Nb3CN2 (P-62m)

The starting structure is that of NbN (P-6m2), with 1/3 of the N replaced by C in one ordered arrangement.

Method
Structure relaxed by r2SCAN in our DFT code. Relaxed separately: PBEsol (our DFT code).

Computing times, on virtual CPUs of a shared AMD EPYC server
Method | k-points | One run
r2SCAN (our DFT code) | 9×9×13 | 40 s on 1 CPU
PBEsol (our DFT code) | 9×9×13 | 24 s on 1 CPU
TM (VASP) | 9×9×13 | not given
r2SCAN+D3(BJ)-ATM (our DFT code) | 9×9×13 | 22 s on 1 CPU
HSE06 (our DFT code) | 7×7×11 | 32 s on 4 CPUs
HISS (our DFT code) | 7×7×11 | 28 s on 4 CPUs
RPA@r2SCAN (VASP) | n/a | not given
One run is the wall time to compute the 6-atom cell from scratch, at fixed geometry with those k-points, plus any analysis of its bands, orbitals and charges, which differs between methods. The RPA's time for a cell covers about twenty starts of its program, on the primitive cell and several k-meshes, which count as one run.

The formation energy's elemental references include diamond-cubic C. The plasma energy is the unscreened one, from the bands' slopes on the Fermi surface, which was sampled on a fine grid of its own, and not on the k-mesh. It is not the plasmon's energy, which is shifted by transitions between bands. Among metals that have been measured, Drude fits to optical data mostly come within 10% of such values for simple and noble metals. They are up to about 40% lower for transition metals and their compounds, and lower still for strongly correlated ones. The mean over directions is a root mean square. The resistivity is only the part that phonons cause in a perfect, ordered crystal, by the Boltzmann equation with harmonic phonons and no thermal expansion. ABINIT's is scaled to our DFT code's PBEsol plasma energy. In tests, half of 74 compounds measured 1.1 to 2 times r2SCAN's value, or 1.2 to 2.1 times PBEsol's, in part from their defects. A quarter measured more, carbides often several times as much, and a few about a third less than was computed. The mean over directions is the inverse of the mean conductivity, and is near a polycrystal's value.

Structure
Hexagonal, P-62m (No. 189), with a = 5.174 Å, c = 2.860 Å
C 1a (0, 0, 0)
N 2c (1/3, 2/3, 0)
Nb 3g (0, 0.6662, 1/2)

Properties
Formation energy (eV/atom): r2SCAN gives −1.008, PBEsol gives −0.996
Volume per atom (Å³): r2SCAN gives 11.05, PBEsol gives 10.83
Resistivity from phonons at 300 K (mean over directions), in μΩ cm: r2SCAN gives 27.2, PBEsol gives 22.6
Drude plasma energy (mean over directions), in eV: r2SCAN gives 3.50, PBEsol gives 3.44

It has no band gap in r2SCAN, and the states at the Fermi level are mainly Nb d. It has none in HSE06 or HISS either.

Stability
At 0 K, r2SCAN finds no imaginary vibration in a supercell of 120 atoms. The RPA's numerical error is about 5 meV per atom in a crystal with a clear gap and 15 in one without, or at times three times that, so it doesn't resolve smaller differences. In RPA@r2SCAN (VASP), at the r2SCAN geometry, this crystal's formation energy from the elements is −0.919 eV/atom.